ZrNbSi2O7 (C2)

ZrNbSi2O7 was derived from ZrVSi2O7 (C2) by replacing V by Nb.

Method
Structure relaxed by r2SCAN in our DFT code. Relaxed separately: the machine-learned potential CHGNet 0.3.0.

Computing times, on virtual CPUs of a shared Intel Xeon server
Method | k-points | One run
r2SCAN (our DFT code) | 7×7×7 | 5.7 min on 1 CPU
r2SCAN (VASP) | 7×7×7 | not given
HSE06 (our DFT code) | 7×7×7 | 4 min on 6 CPUs
CHGNet 0.3.0 | n/a | under 1 s on 1 CPU
One run is the wall time to compute the 11-atom cell from scratch, at fixed geometry with those k-points, plus any analysis of its bands, orbitals and charges, which differs between methods.

The density of states is a broadened average over interpolated bands, and can be 20% or more from the value at the Fermi level itself. A review of the runs doubts the band gap and density of states, as a missing or small moment may come from starting with too little spin, or none.

Properties
Property | r2SCAN | CHGNet 0.3.0
Formation energy (eV/atom) | −2.863 | n/a
Volume per atom (Å³) | 11.94 | 12.35
Bulk modulus (GPa) | n/a | 116
Density of states within 0.4 eV of E_F (states/eV per atom) | 0.26 | n/a

It has no band gap in r2SCAN, and the states at the Fermi level are mainly Nb d. It has none in HSE06 either. PBEsol+DMFT in the program w2dynamics has no result, as its Monte Carlo chains stayed in different states.

Stability
At 0 K, CHGNet 0.3.0 finds no imaginary vibration at the zone centre.

Structure
data_ZrNbSi2O7
_symmetry_space_group_name_H-M 'C2'
_symmetry_Int_Tables_number 5
_cell_length_a 6.661
_cell_length_b 7.968
_cell_length_c 5.01
_cell_angle_alpha 90
_cell_angle_beta 98.85
_cell_angle_gamma 90
loop_
_atom_site_label
_atom_site_fract_x
_atom_site_fract_y
_atom_site_fract_z
O1 0 0.7015 0.5
O2 0.1235 0.1872 0.3116
O3 0.2476 0.8504 0.2154
O4 0.2378 0.5197 0.226
Si1 0.2809 0.1876 0.5941
Nb1 0 0.3507 0
Zr1 0 0.0177 0